Computed properties of TiNiSi2 (P4/mmm)

The starting structure is that of TiSi (Pnma), with 1/2 of the Ti replaced by Ni in one ordered arrangement.

The geometry is from PBEsol (our DFT code, 420 eV cutoff) under symmetry constraints. Values from the machine-learned potential SevenNet-l3i5 follow a separate relaxation.

Computing times, on virtual CPUs of a shared Intel Xeon (Granite Rapids) server
Method | k-points | One run
PBEsol (our DFT code) | 11×10×10 | 32 s on 1 CPU
rSCAN (GPAW) | 11×10×10 | not given
SevenNet-l3i5 | n/a | under 1 s on 1 CPU
One run is the wall time to compute the 4-atom cell from scratch, at fixed geometry with those k-points, plus any analysis of its bands, orbitals and charges, which differs between methods.

The density of states is a broadened average over interpolated bands, and can be 20% or more from the value at the Fermi level itself. The properties listed below are for a state with no moment on Ni. The Fermi velocity is from interpolated bands, which at times puts it 10 to 20% too low.

Property | PBEsol | SevenNet-l3i5
Formation energy (eV/atom) | −0.601 | −0.510
Volume per atom (Å³) | 12.43 | 12.87
Bulk modulus (GPa) | 171 | 128
Density of states at E_F (states/eV per atom) | 0.48 | n/a
Shear modulus (GPa) | 52 | 51
Highest phonon at Γ (cm⁻¹) | 410 | 343
Mean Fermi velocity (10⁵ m/s) | 4.2 | n/a

It has no band gap in PBEsol, and the states at the Fermi level are mainly Ti d, Ni d and Si p.

At 0 K, PBEsol finds no imaginary vibration at the zone centre, though SevenNet-l3i5 finds it unstable, with imaginary vibration at the zone centre (down to 85i cm⁻¹).

The crystal is tetragonal (P4/mmm). Its primitive cell in fractional coordinates:
a, b, c = 3.496, 3.771, 3.771 Å; α, β, γ = 90°, 90°, 90°
Si 0 0.5 0
Si 0 0 0.5
Ti 0.5 0 0
Ni 0.5 0.5 0.5